Computed properties of HgAu2ZnGa (P3m1)

This crystal was derived from MgAu2ZnAl (P3m1) by replacing Al by Ga, then replacing Mg by Hg.

How was it computed?
Structure relaxed by PBEsol in our DFT code. Relaxed separately: the hybrid HSE03 (our DFT code), r2SCAN (our DFT code) and BEEF-vdW (VASP).

Computing times, on virtual CPUs of a shared Intel Xeon server
Method | k-points | One run
PBEsol (our DFT code) | 9×9×7 | 2 min on 1 CPU
BEEF-vdW (VASP) | 9×9×7 | not given
r2SCAN (our DFT code) | 9×9×7 | 1.8 min on 1 CPU
HSE03 (our DFT code) | 7×7×6 | 3.1 min on 4 CPUs
RPA@r2SCAN (VASP) | n/a | not given
One run is the wall time to compute the 5-atom cell from scratch, at fixed geometry with those k-points, plus any analysis of its bands, orbitals and charges, which differs between methods. The RPA's time for a cell covers about twenty starts of its program, on the primitive cell and several k-meshes, which count as one run.

PBEsol: This metal's shear constants change too much with the k-mesh or smearing to give. HSE03 tends to make a metal's bands too wide and its moments too large, so a GGA is often nearer to measurement. HSE03 is the screened hybrid HSE with about the range that was first printed for it, which is shorter than HSE06's. BEEF-vdW is a GGA with nonlocal correlation for dispersion forces, fitted with surface chemistry in mind. The density of states is a broadened average over interpolated bands, and can be 20% or more from the value at the Fermi level itself.

What does the calculation predict?
Property | PBEsol | HSE03 | r2SCAN | BEEF-vdW
Formation energy (eV/atom) | −0.102 | n/a | −0.092 | −0.022
Volume per atom (Å³) | 18.96 | 19.58 | 19.63 | 21.80
Bulk modulus (GPa) | 94 | n/a | n/a | n/a
Density of states at E_F (states/eV per atom) | 0.28 | 0.24 | 0.28 | 0.35
Highest phonon at Γ (cm⁻¹) | 177 | n/a | 164 | n/a

It has no band gap in PBEsol. It has none in HSE03 either. The machine-learned potential PET-MAD-S 1.6 has no result, as it relaxes the crystal to another structure.

What is known of its stability?
The RPA's numerical error is about 5 meV per atom in a crystal with a clear gap and 15 in one without, or at times three times that, so it doesn't resolve smaller differences. In RPA@r2SCAN (VASP), at the PBEsol geometry and so with some strain energy, this crystal's formation energy from the elements is −0.056 eV/atom.

Where are the atoms?
Trigonal, P3m1 (No. 156), with a = 4.444 Å, c = 5.542 Å
Hg 1a (0, 0, 0.999)
Ga 1c (2/3, 1/3, 0.341)
Zn 1b (1/3, 2/3, 0.686)
Au 1b (1/3, 2/3, 0.223), 1c (2/3, 1/3, 0.796)